Relaxed structures: Nb2CoSi2

Films of Nb2CoSi2 with (010) faces were cut to different thicknesses. Each has the bulk's composition, and bare surfaces. Indices refer to the conventional cell of the ordered crystal (C2/m). The in-plane lattice was held at the bulk's, and all atoms relaxed.

Nb2CoSi2 (C2/m), relaxed in r2SCAN+rVV10:
{"group": "C2/m", "cell": {"a": 9.666, "b": 3.651, "c": 9.072, "beta": 118.92}, "sites": [["Co", "4i", 0.2155, 0.5, 0.868], ["Nb", "4i", 0.0155, 0, 0.1795], ["Nb", "4i", 0.191, 0, 0.6047], ["Si", "4i", 0.0172, 0.5, 0.3802], ["Si", "4i", 0.1418, 0.5, 0.0667]]}

The (010) surface of Nb2CoSi2 (C2/m), 3.7 Å film, relaxed in r2SCAN:
20
Lattice="9.5525 0.016 0 -4.2022 8.0591 0 0 0 14.8276" pbc="T T F"
Si 7.841 2.908 6.144
Si -2.49 5.167 6.144
Si 1.462 1.017 6.276
Si 3.888 7.058 6.276
Co 0.575 3.123 6.362
Co 4.775 4.952 6.362
Nb 6.166 0.628 6.901
Nb -0.816 7.447 6.901
Nb 3.401 2.854 7.042
Nb 1.949 5.221 7.042
Nb 8.826 1.2 7.786
Nb -3.476 6.875 7.786
Nb 6.061 3.425 7.926
Nb -0.711 4.65 7.926
Co 2.1 0.914 8.465
Co 3.251 7.161 8.465
Si 1.213 3.02 8.552
Si 4.137 5.055 8.552
Si 4.387 1.146 8.683
Si 0.963 6.929 8.683

The (010) surface of Nb2CoSi2 (C2/m), 3.7 Å film, relaxed in PBEsol:
20
Lattice="9.5152 -0.0001 0 -4.1993 8.0098 0 0 0 14.8276" pbc="T T F"
Si 7.82 2.853 6.151
Si -2.504 5.157 6.151
Si 1.423 0.979 6.29
Si 3.893 7.031 6.29
Co 0.584 3.108 6.354
Co 4.732 4.902 6.354
Nb 6.144 0.629 6.922
Nb -0.828 7.381 6.922
Nb 3.379 2.818 6.995
Nb 1.937 5.191 6.995
Nb 8.794 1.186 7.833
Nb -3.478 6.823 7.833
Nb 6.029 3.376 7.905
Nb -0.713 4.634 7.905
Co 2.074 0.897 8.473
Si 1.235 3.026 8.538
Si 4.081 4.984 8.538
Co 3.242 7.112 8.473
Si 4.353 1.152 8.676
Si 0.963 6.858 8.676

The (010) surface of Nb2CoSi2 (C2/m), 3.7 Å film, relaxed in r2SCAN+rVV10:
20
Lattice="9.5348 0.0144 0 -4.1957 8.0431 0 0 0 14.8276" pbc="T T F"
Si 7.826 2.899 6.136
Si -2.487 5.158 6.136
Si 1.455 1.009 6.27
Si 3.884 7.049 6.27
Co 0.578 3.118 6.367
Co 4.761 4.94 6.367
Nb 6.153 0.629 6.902
Nb -0.814 7.429 6.902
Nb 3.395 2.841 7.038
Nb 1.945 5.216 7.038
Nb 8.81 1.202 7.79
Nb -3.471 6.856 7.79
Nb 6.051 3.414 7.926
Nb -0.712 4.643 7.926
Co 2.091 0.911 8.461
Co 3.248 7.146 8.461
Si 1.215 3.02 8.558
Si 4.124 5.037 8.558
Si 4.378 1.144 8.691
Si 0.961 6.913 8.691

The (010) surface of Nb2CoSi2 (C2/m), 5.5 Å film, relaxed in r2SCAN:
30
Lattice="9.5525 0.016 0 -4.2022 8.0591 0 0 0 16.6551" pbc="T T F"
Si 1.112 0.654 6.297
Si 4.239 7.421 6.297
Co 0.696 2.857 6.524
Si 7.963 2.921 6.464
Si -2.613 5.154 6.464
Co 4.654 5.218 6.524
Nb 3.339 2.664 6.609
Nb 2.012 5.411 6.609
Nb 6.294 0.733 6.768
Nb -0.944 7.342 6.768
Si 4.325 1.107 8.328
Co 1.97 1.269 8.328
Nb 8.803 1.294 8.328
Nb 6.051 3.266 8.328
Si 1.571 3.538 8.328
Si 3.779 4.537 8.328
Nb -0.7 4.809 8.328
Nb -3.453 6.781 8.328
Co 3.38 6.806 8.328
Si 1.025 6.968 8.328
Nb 6.294 0.733 9.887
Nb -0.944 7.342 9.887
Nb 3.339 2.664 10.046
Nb 2.012 5.411 10.046
Co 0.696 2.857 10.131
Co 4.654 5.218 10.131
Si 7.963 2.921 10.191
Si -2.613 5.154 10.191
Si 1.112 0.654 10.358
Si 4.239 7.421 10.358

The (010) surface of Nb2CoSi2 (C2/m), 5.5 Å film, relaxed in PBEsol:
30
Lattice="9.5152 -0.0001 0 -4.1993 8.0098 0 0 0 16.6551" pbc="T T F"
Si 1.12 0.664 6.291
Si 4.196 7.346 6.291
Co 0.671 2.869 6.504
Si 7.911 2.869 6.471
Si -2.595 5.141 6.471
Co 4.644 5.141 6.504
Nb 3.372 2.669 6.619
Nb 1.944 5.341 6.619
Nb 6.261 0.723 6.773
Nb -0.945 7.286 6.773
Si 4.311 1.1 8.328
Co 1.984 1.21 8.328
Nb 8.787 1.278 8.328
Nb 6.015 3.242 8.328
Si 1.567 3.464 8.328
Si 3.749 4.546 8.328
Nb -0.699 4.768 8.328
Nb -3.471 6.732 8.328
Co 3.332 6.8 8.328
Si 1.005 6.91 8.328
Nb 6.261 0.723 9.882
Nb -0.945 7.286 9.882
Nb 3.372 2.669 10.036
Nb 1.944 5.341 10.036
Co 0.671 2.869 10.151
Si 7.911 2.869 10.184
Si -2.595 5.141 10.184
Co 4.644 5.141 10.151
Si 1.12 0.664 10.364
Si 4.196 7.346 10.364

The (010) surface of Nb2CoSi2 (C2/m), 5.5 Å film, relaxed in r2SCAN+rVV10:
30
Lattice="9.5348 0.0144 0 -4.1957 8.0431 0 0 0 16.6551" pbc="T T F"
Si 1.111 0.652 6.295
Si 4.228 7.405 6.295
Co 0.695 2.854 6.524
Si 7.946 2.91 6.46
Si -2.607 5.147 6.46
Co 4.645 5.204 6.524
Nb 3.342 2.661 6.607
Nb 1.998 5.397 6.607
Nb 6.278 0.732 6.765
Nb -0.939 7.326 6.765
Si 4.317 1.104 8.328
Co 1.969 1.26 8.328
Nb 8.791 1.294 8.328
Nb 6.038 3.26 8.328
Si 1.57 3.524 8.328
Si 3.769 4.533 8.328
Nb -0.699 4.797 8.328
Nb -3.452 6.763 8.328
Co 3.37 6.798 8.328
Si 1.022 6.953 8.328
Nb 6.278 0.732 9.89
Nb -0.939 7.326 9.89
Nb 3.342 2.661 10.048
Nb 1.998 5.397 10.048
Co 0.695 2.854 10.131
Co 4.645 5.204 10.131
Si 7.946 2.91 10.195
Si -2.607 5.147 10.195
Si 1.111 0.652 10.36
Si 4.228 7.405 10.36

The (010) surface of Nb2CoSi2 (C2/m), 7.3 Å film, relaxed in r2SCAN:
40
Lattice="9.5525 0.016 0 -4.2022 8.0591 0 0 0 18.4827" pbc="T T F"
Si 1.146 0.671 6.238
Si 4.204 7.404 6.238
Si 7.947 2.929 6.377
Si -2.597 5.146 6.377
Co 0.689 2.852 6.562
Co 4.661 5.223 6.562
Nb 3.427 2.709 6.673
Nb 1.923 5.366 6.673
Nb 6.255 0.724 6.802
Nb -0.905 7.351 6.802
Nb 8.789 1.337 8.224
Nb -3.439 6.738 8.224
Co 2.063 1.199 8.258
Nb 6.001 3.301 8.27
Nb -0.651 4.774 8.27
Co 3.287 6.876 8.258
Si 4.34 1.109 8.437
Si 1.623 3.451 8.401
Si 3.728 4.624 8.401
Si 1.01 6.966 8.437
Si 7.888 2.945 10.045
Si -2.537 5.13 10.045
Si 1.052 0.586 10.082
Si 4.298 7.489 10.082
Nb 6.226 0.752 10.213
Co 0.612 2.838 10.225
Co 4.738 5.237 10.225
Nb -0.876 7.323 10.213
Nb 3.438 2.717 10.258
Nb 1.912 5.358 10.258
Nb 5.972 3.33 11.68
Nb -0.622 4.745 11.68
Nb 8.8 1.344 11.81
Nb -3.45 6.731 11.81
Co 1.986 1.186 11.921
Co 3.364 6.889 11.921
Si 4.28 1.124 12.106
Si 1.07 6.951 12.106
Si 1.529 3.367 12.244
Si 3.821 4.708 12.244

The (010) surface of Nb2CoSi2 (C2/m), 7.3 Å film, relaxed in PBEsol:
40
Lattice="9.5152 -0.0001 0 -4.1993 8.0098 0 0 0 18.4827" pbc="T T F"
Si 1.146 0.668 6.233
Si 4.17 7.341 6.233
Si 7.893 2.88 6.383
Si -2.577 5.13 6.383
Co 0.667 2.853 6.551
Co 4.649 5.157 6.551
Nb 3.429 2.69 6.676
Nb 1.887 5.32 6.676
Nb 6.219 0.705 6.817
Nb -0.903 7.305 6.817
Nb 8.758 1.311 8.223
Nb -3.442 6.699 8.223
Co 2.06 1.171 8.257
Nb 5.97 3.274 8.272
Nb -0.654 4.735 8.272
Co 3.256 6.839 8.257
Si 1.609 3.412 8.397
Si 3.707 4.598 8.397
Si 4.326 1.106 8.451
Si 0.99 6.904 8.451
Si 7.847 2.899 10.032
Si -2.531 5.111 10.032
Si 1.049 0.593 10.086
Si 4.267 7.416 10.086
Nb 6.203 0.73 10.211
Co 0.598 2.834 10.225
Co 4.718 5.175 10.225
Nb -0.887 7.279 10.211
Nb 3.415 2.694 10.26
Nb 1.901 5.316 10.26
Nb 5.954 3.3 11.666
Nb -0.638 4.71 11.666
Nb 8.744 1.315 11.806
Nb -3.428 6.695 11.806
Co 1.991 1.152 11.932
Co 3.325 6.857 11.932
Si 4.28 1.125 12.1
Si 1.036 6.885 12.1
Si 1.512 3.336 12.25
Si 3.804 4.673 12.25

The (010) surface of Nb2CoSi2 (C2/m), 7.3 Å film, relaxed in r2SCAN+rVV10:
40
Lattice="9.5348 0.0144 0 -4.1957 8.0431 0 0 0 18.4827" pbc="T T F"
Si 1.142 0.667 6.236
Si 4.197 7.39 6.236
Si 7.93 2.917 6.376
Si -2.591 5.14 6.376
Co 0.689 2.849 6.563
Co 4.65 5.208 6.563
Nb 3.424 2.702 6.67
Nb 1.915 5.355 6.67
Nb 6.238 0.72 6.802
Nb -0.899 7.338 6.802
Nb 8.774 1.333 8.227
Nb -3.435 6.724 8.227
Co 2.057 1.195 8.257
Nb 5.989 3.295 8.273
Nb -0.65 4.762 8.273
Co 3.282 6.863 8.257
Si 4.331 1.107 8.44
Si 1.62 3.442 8.401
Si 3.72 4.615 8.401
Si 1.008 6.95 8.44
Si 7.873 2.936 10.042
Si -2.534 5.121 10.042
Si 1.05 0.586 10.082
Si 4.289 7.471 10.082
Nb 6.216 0.748 10.21
Co 0.613 2.834 10.226
Co 4.727 5.224 10.226
Nb -0.876 7.309 10.21
Nb 3.431 2.71 10.255
Nb 1.909 5.347 10.255
Nb 5.966 3.324 11.681
Nb -0.627 4.734 11.681
Nb 8.781 1.341 11.813
Nb -3.441 6.716 11.813
Co 1.981 1.179 11.92
Co 3.358 6.878 11.92
Si 4.274 1.126 12.107
Si 1.065 6.932 12.107
Si 1.527 3.362 12.247
Si 3.812 4.696 12.247
